Relaxed structures: Zn3SSeTe

In Zn3SSeTe, a fraction x of the Zn atoms was replaced by Mg. Every composition used one cell of 12 atoms with 6 of these sites, and the atoms and the lattice relaxed.

Zn3SSeTe (Cm), relaxed in r2SCAN:
{"group": "Cm", "cell": {"a": 13.422, "b": 4.053, "c": 5.703, "beta": 115.11}, "sites": [["S", "2a", 0.1689, 0, 0.4209], ["Se", "2a", 0.3303, 0.5, 0.0795], ["Te", "2a", 0.0007, 0.5, 0.7482], ["Zn", "2a", 0.0062, 0, 0.0387], ["Zn", "2a", 0.1747, 0.5, 0.6484], ["Zn", "2a", 0.3191, 0, 0.3143]]}

Zn3SSeTe (Cm), relaxed in PBEsol:
{"group": "Cm", "cell": {"a": 13.332, "b": 4.023, "c": 5.668, "beta": 115.13}, "sites": [["S", "2a", 0.1689, 0, 0.4213], ["Se", "2a", 0.3304, 0.5, 0.0794], ["Te", "2a", 0.0006, 0.5, 0.7478], ["Zn", "2a", 0.0064, 0, 0.0392], ["Zn", "2a", 0.1747, 0.5, 0.6479], ["Zn", "2a", 0.3189, 0, 0.3143]]}

Zn3SSeTe (Cm), relaxed in r2SCAN+D4:
{"group": "Cm", "cell": {"a": 13.37, "b": 4.037, "c": 5.68, "beta": 115.11}, "sites": [["S", "2a", 0.169, 0, 0.4212], ["Se", "2a", 0.3303, 0.5, 0.0794], ["Te", "2a", 0.0007, 0.5, 0.748], ["Zn", "2a", 0.0062, 0, 0.039], ["Zn", "2a", 0.1748, 0.5, 0.6481], ["Zn", "2a", 0.319, 0, 0.3142]]}

MgZn5S2Se2Te2 (P1), relaxed in PBEsol:
12
Lattice="-2.4396 -4.0401 5.1602 -2.4394 4.0406 5.1606 -4.3274 2.0198 -5.1877" pbc="T T T"
Mg -0.196 -0.01 0.233
S -2.612 -0.008 0.429
Zn -3.123 2.04 1.521
Se -5.501 2.031 2.117
Se -5.417 -2.03 2.231
Zn -5.937 0.018 3.479
Zn -5.982 4.023 3.473
Te -1.805 -2.003 3.808
Te -1.791 2.002 3.783
Zn -2.572 0.008 5.251
S -4.903 0.009 5.568
Zn -5.523 2.001 6.7

MgZn5S2Se2Te2 (P1), relaxed in r2SCAN+D4:
12
Lattice="-2.4436 -4.0552 5.1697 -2.4432 4.0552 5.1699 -4.3348 2.0272 -5.1975" pbc="T T T"
Mg -0.188 -0.008 0.225
S -2.6 -0.008 0.427
Zn -3.127 2.044 1.524
Se -5.509 2.036 2.125
Se -5.433 -2.036 2.226
Zn -5.952 0.015 3.483
Zn -5.991 4.04 3.478
Te -1.811 -2.011 3.82
Te -1.8 2.01 3.797
Zn -2.577 0.006 5.266
S -4.915 0.008 5.579
Zn -5.535 2.011 6.712

Mg3Zn3S2Se2Te2 (P1), relaxed in r2SCAN:
12
Lattice="-2.4758 -4.141 5.2965 -2.4744 4.1409 5.297 -4.4189 2.0693 -5.3381" pbc="T T T"
Zn -0.163 0.006 0.086
S -2.494 0.007 0.492
Zn -3.121 2.058 1.605
Se -5.587 -2.063 2.068
Se -5.506 2.062 2.179
Mg -6.046 -0.018 3.554
Mg -6.017 4.157 3.558
Te -1.911 -2.096 3.903
Te -1.904 2.097 3.931
Mg -2.666 -0.006 5.507
S -5.081 -0.008 5.799
Zn -5.644 2.081 6.877

Mg3Zn3S2Se2Te2 (P1), relaxed in PBEsol:
12
Lattice="-2.4622 -4.111 5.2795 -2.4602 4.1114 5.2807 -4.3974 2.0537 -5.3227" pbc="T T T"
Zn -0.166 0.007 0.076
S -2.475 0.007 0.501
Zn -3.097 2.039 1.601
Se -5.561 -2.047 2.038
Se -5.466 2.046 2.172
Mg -6.008 -0.024 3.548
Mg -5.98 4.134 3.552
Te -1.907 -2.081 3.88
Te -1.896 2.081 3.915
Mg -2.657 -0.007 5.5
S -5.065 -0.009 5.796
Zn -5.615 2.07 6.851

Mg3Zn3S2Se2Te2 (P1), relaxed in r2SCAN+D4:
12
Lattice="-2.4656 -4.1244 5.277 -2.464 4.1244 5.2777 -4.4032 2.0609 -5.3198" pbc="T T T"
Zn -0.162 0.006 0.085
S -2.485 0.007 0.49
Zn -3.108 2.049 1.598
Se -5.567 -2.055 2.059
Se -5.485 2.054 2.172
Mg -6.022 -0.019 3.541
Mg -5.994 4.142 3.545
Te -1.903 -2.086 3.887
Te -1.895 2.087 3.917
Mg -2.655 -0.006 5.49
S -5.062 -0.008 5.778
Zn -5.621 2.074 6.849

Mg5ZnS2Se2Te2 (P1), relaxed in PBEsol:
12
Lattice="-2.5024 -4.2013 5.3347 -2.5004 4.2006 5.335 -4.4989 2.0992 -5.3922" pbc="T T T"
Mg -0.19 0.026 0.155
S -2.614 0.09 0.472
Zn -3.204 2.099 1.607
Se -5.67 -2.097 2.16
Se -5.589 2.095 2.2
Mg -6.148 -0.022 3.581
Mg -6.101 4.22 3.571
Te -1.847 -2.1 3.93
Te -1.932 2.099 3.914
Mg -2.659 -0.027 5.524
S -5.108 -0.091 5.804
Mg -5.7 2.102 6.863

Mg5ZnS2Se2Te2 (P1), relaxed in r2SCAN+D4:
12
Lattice="-2.5057 -4.2045 5.3365 -2.5041 4.2036 5.3365 -4.4943 2.1012 -5.3888" pbc="T T T"
Mg -0.185 0.024 0.159
S -2.609 0.077 0.465
Zn -3.204 2.101 1.608
Se -5.669 -2.1 2.171
Se -5.599 2.098 2.204
Mg -6.148 -0.02 3.579
Mg -6.112 4.222 3.573
Te -1.856 -2.103 3.939
Te -1.927 2.101 3.923
Mg -2.66 -0.024 5.522
S -5.107 -0.078 5.798
Mg -5.707 2.103 6.872

Mg3SSeTe (Cm), relaxed in PBEsol:
{"group": "Cm", "cell": {"a": 14.094, "b": 4.249, "c": 5.968, "beta": 115.04}, "sites": [["Mg", "2a", 0.1822, 0.5, 0.6754], ["Mg", "2a", 0.3234, 0, 0.2939], ["Mg", "2a", 0.4945, 0.5, 0.0319], ["S", "2a", 0.3306, 0.5, 0.0843], ["Se", "2a", 0.1703, 0, 0.4204], ["Te", "2a", 0.499, 0, 0.744]]}

Mg3SSeTe (Cm), relaxed in r2SCAN+D4:
{"group": "Cm", "cell": {"a": 14.087, "b": 4.246, "c": 5.965, "beta": 115.05}, "sites": [["Mg", "2a", 0.1819, 0.5, 0.6749], ["Mg", "2a", 0.3235, 0, 0.2943], ["Mg", "2a", 0.4947, 0.5, 0.0322], ["S", "2a", 0.3306, 0.5, 0.0836], ["Se", "2a", 0.1704, 0, 0.4205], ["Te", "2a", 0.499, 0, 0.7445]]}
